Relaxed structures: SrLa2ZrO6

The amount of N in SrLa2ZrO6 was varied, by putting it in place of one O atom (next to 1 Zr) in cells of 40 and 10 atoms. In each cell the atoms and the lattice relaxed.

N substituting for O (next to 1 Zr) in SrLa2ZrO6 (R3), 4.17% N, spin-polarized, relaxed in HSE06:
40
Lattice="-6.0336 -3.5042 5.1408 -0.0106 -6.9247 -5.096 6.0167 -3.4821 5.1358" pbc="T T T"
O -1.132 -4.946 -1.761
O -1.193 -8.918 -1.741
O 2.239 -6.983 -1.748
La -0.045 -6.943 -0.943
Sr 2.975 -5.244 0.03
O -1.625 -6.937 0.949
O 0.765 -5.531 0.924
O 1.409 -1.741 0.939
O -2.217 -10.767 1.012
O 3.814 -10.767 1
O -5.239 -8.367 0.991
O 0.773 -8.345 0.997
O 4.407 -6.962 0.98
O -2.214 -3.13 0.95
La -3.03 -8.669 1.677
La 3.001 -8.689 1.682
La -0.011 -3.452 1.651
Zr 0.028 -6.898 2.381
O 1.874 -7.117 3.334
O 1.886 -3.22 3.346
O -1.21 -12.431 3.4
O 2.285 -10.454 3.396
N -1.136 -8.425 3.442
O -4.212 -7.195 3.389
O -0.726 -5.237 3.367
O 5.29 -5.238 3.369
O -4.136 -3.234 3.366
La 0.006 -10.499 4.246
La -3.016 -5.256 4.196
La 3.014 -5.192 4.2
Sr 2.987 -8.679 5.139
Sr -6.025 -3.52 5.129
Sr -0.014 -3.495 5.127
O 0.801 -9.068 6.124
O -2.214 -6.637 6.063
O 1.385 -5.229 6.101
La -0.02 -6.982 6.787
Zr -3.028 -5.236 7.531
Zr 2.992 -5.245 7.533
Zr -0.03 -10.45 7.566

N substituting for O (next to 1 Zr) in SrLa2ZrO6 (R3), 4.17% N, spin-polarized, relaxed in PBEsol:
40
Lattice="-6.0163 -3.4972 5.0751 -0.0126 -6.9099 -5.0325 5.9916 -3.4684 5.0655" pbc="T T T"
O -1.18 -8.911 -1.71
O 2.24 -6.95 -1.714
O -1.154 -4.928 -1.735
La -0.05 -6.921 -0.942
Sr -0.033 -10.384 0.037
Sr 2.964 -5.227 0.046
O 4.391 -6.96 0.937
O -1.624 -6.919 0.927
O 0.753 -5.519 0.897
O -2.214 -3.125 0.931
O 1.408 -1.739 0.919
O -2.216 -10.748 0.992
O 3.805 -10.745 0.977
O -5.205 -8.348 0.973
O 0.771 -8.312 0.957
La 2.985 -8.673 1.64
La -0.013 -3.445 1.615
La -3.013 -8.649 1.673
Zr 0.015 -6.887 2.367
O 1.861 -7.123 3.307
O -0.71 -5.198 3.331
O 5.269 -5.204 3.321
O -4.136 -3.239 3.327
O 1.861 -3.211 3.314
O -1.203 -12.419 3.363
O 2.278 -10.411 3.351
N -1.173 -8.396 3.379
O -4.209 -7.186 3.362
La -2.997 -5.253 4.132
La 2.996 -5.179 4.139
La -0.007 -10.468 4.157
Sr 2.963 -8.658 5.075
Sr -5.997 -3.51 5.072
O 0.766 -9.041 6.008
O -2.21 -6.622 5.979
O 1.376 -5.201 6.016
La -0.02 -6.954 6.691
Zr -3.025 -5.223 7.449
Zr -0.044 -10.419 7.47
Zr 2.979 -5.23 7.452

N substituting for O (next to 1 Zr) in SrLa2ZrO6 (R3), 4.17% N, spin-polarized, relaxed in r2SCAN:
40
Lattice="-6.0591 -3.5188 5.1106 -0.011 -6.9537 -5.0666 6.0392 -3.4945 5.1036" pbc="T T T"
O -1.203 -8.969 -1.714
O 2.253 -7.01 -1.723
O -1.144 -4.962 -1.741
La -0.051 -6.974 -0.955
Sr 2.981 -5.264 0.025
O -1.633 -6.953 0.942
O 0.772 -5.558 0.915
O -2.23 -3.144 0.943
O 1.413 -1.739 0.931
O -2.221 -10.817 1.006
O 3.837 -10.813 0.994
O -5.268 -8.4 0.977
O 0.761 -8.389 0.999
O 4.425 -6.977 0.972
La -3.039 -8.704 1.634
La 3.014 -8.723 1.639
La -0.013 -3.466 1.612
Zr 0.027 -6.929 2.382
O 1.886 -7.155 3.322
O 1.88 -3.225 3.34
O -1.223 -12.495 3.391
O 2.301 -10.489 3.383
N -1.145 -8.453 3.435
O -4.227 -7.243 3.383
O -0.725 -5.259 3.362
O 5.326 -5.255 3.361
O -4.164 -3.24 3.359
La 0 -10.532 4.2
La -3.036 -5.275 4.151
La 3.03 -5.21 4.156
Sr 2.997 -8.71 5.1
Sr -6.05 -3.529 5.094
Sr -0.016 -3.512 5.093
O -2.236 -6.67 6.025
O 0.817 -9.108 6.093
O 1.39 -5.242 6.062
La -0.024 -7.011 6.713
Zr -0.029 -10.492 7.53
Zr -3.044 -5.257 7.499
Zr 2.999 -5.264 7.499

N substituting for O (next to 1 Zr) in SrLa2ZrO6 (R3), 4.17% N, spin-polarized, relaxed in r2SCAN+D3(BJ)-ATM:
40
Lattice="-6.0509 -3.5144 5.0807 -0.0106 -6.9447 -5.0362 6.0296 -3.4899 5.0723" pbc="T T T"
O -1.204 -8.962 -1.696
O 2.253 -6.999 -1.706
O -1.144 -4.956 -1.727
La -0.051 -6.966 -0.959
Sr 2.976 -5.256 0.027
O -1.631 -6.94 0.938
O 0.773 -5.553 0.91
O -2.229 -3.141 0.937
O 1.409 -1.733 0.925
O -2.217 -10.805 0.999
O 3.835 -10.801 0.989
O -5.263 -8.389 0.97
O 0.754 -8.383 0.997
O 4.419 -6.963 0.966
La -3.033 -8.694 1.611
La 3.009 -8.711 1.617
La -0.014 -3.461 1.592
Zr 0.026 -6.92 2.374
O 1.885 -7.15 3.307
O -0.725 -5.25 3.348
O 5.322 -5.246 3.344
O -4.162 -3.235 3.344
O 1.873 -3.218 3.327
O -1.221 -12.481 3.376
O 2.298 -10.473 3.367
N -1.145 -8.438 3.426
O -4.219 -7.24 3.37
La -3.034 -5.267 4.114
La 3.026 -5.203 4.119
La -0.003 -10.514 4.164
Sr 2.993 -8.697 5.069
Sr -6.041 -3.523 5.064
Sr -0.016 -3.51 5.065
O -2.239 -6.663 5.99
O 1.387 -5.234 6.023
O 0.823 -9.099 6.059
La -0.025 -7.005 6.657
Zr -0.028 -10.48 7.489
Zr -3.041 -5.251 7.457
Zr 2.993 -5.256 7.458

N substituting for O (next to 1 Zr) in SrLa2ZrO6 (R3), 16.7% N, spin-polarized, relaxed in HSE06:
10
Lattice="-3.0899 -5.2655 0.0993 6.0581 0.07 -0.0227 -3.0274 1.6239 5.1666" pbc="T T T"
Sr -0.025 -0.037 0.025
O 3.805 -0.32 0.932
O -2.219 -3.186 0.984
O 1.388 -1.78 0.982
La -0.049 -3.484 1.773
Zr 3.011 -1.691 2.391
O -1.235 -2.014 3.402
O 2.284 -0.022 3.359
N -4.221 -3.301 3.484
La 0.03 -0.169 4.238

N substituting for O (next to 1 Zr) in SrLa2ZrO6 (R3), 16.7% N, spin-polarized, relaxed in PBEsol:
10
Lattice="-3.0768 -5.2757 0.1071 5.9909 0.0939 -0.0615 -3.0205 1.622 5.1239" pbc="T T T"
Sr -0.024 -0.012 0.047
O 1.359 -1.784 0.929
O 3.731 -0.316 0.869
O -2.179 -3.183 0.968
La -0.044 -3.487 1.767
Zr 2.941 -1.68 2.36
O 2.244 0.017 3.302
N -4.237 -3.304 3.429
O -1.251 -2.048 3.407
La -0.003 -0.147 4.168

N substituting for O (next to 1 Zr) in SrLa2ZrO6 (R3), 16.7% N, spin-polarized, relaxed in r2SCAN:
10
Lattice="-3.1132 -5.3012 0.1053 6.0695 0.0902 -0.0406 -3.043 1.6244 5.1503" pbc="T T T"
Sr -0.031 -0.025 0.03
O 3.803 -0.319 0.904
O -2.226 -3.209 0.978
O 1.38 -1.78 0.968
La -0.055 -3.502 1.754
Zr 2.999 -1.69 2.383
O 2.291 -0.001 3.343
O -1.261 -2.05 3.417
N -4.26 -3.317 3.471
La 0.019 -0.169 4.197

N substituting for O (next to 1 Zr) in SrLa2ZrO6 (R3), 16.7% N, spin-polarized, relaxed in r2SCAN+D3(BJ)-ATM:
10
Lattice="-3.1108 -5.2922 0.1031 6.0624 0.0916 -0.0421 -3.0405 1.6231 5.122" pbc="T T T"
Sr -0.032 -0.024 0.028
O 3.803 -0.318 0.899
O -2.23 -3.207 0.973
O 1.379 -1.774 0.958
La -0.055 -3.495 1.731
Zr 2.995 -1.687 2.372
O 2.289 0.003 3.327
O -1.26 -2.05 3.403
N -4.261 -3.306 3.459
La 0.017 -0.165 4.162
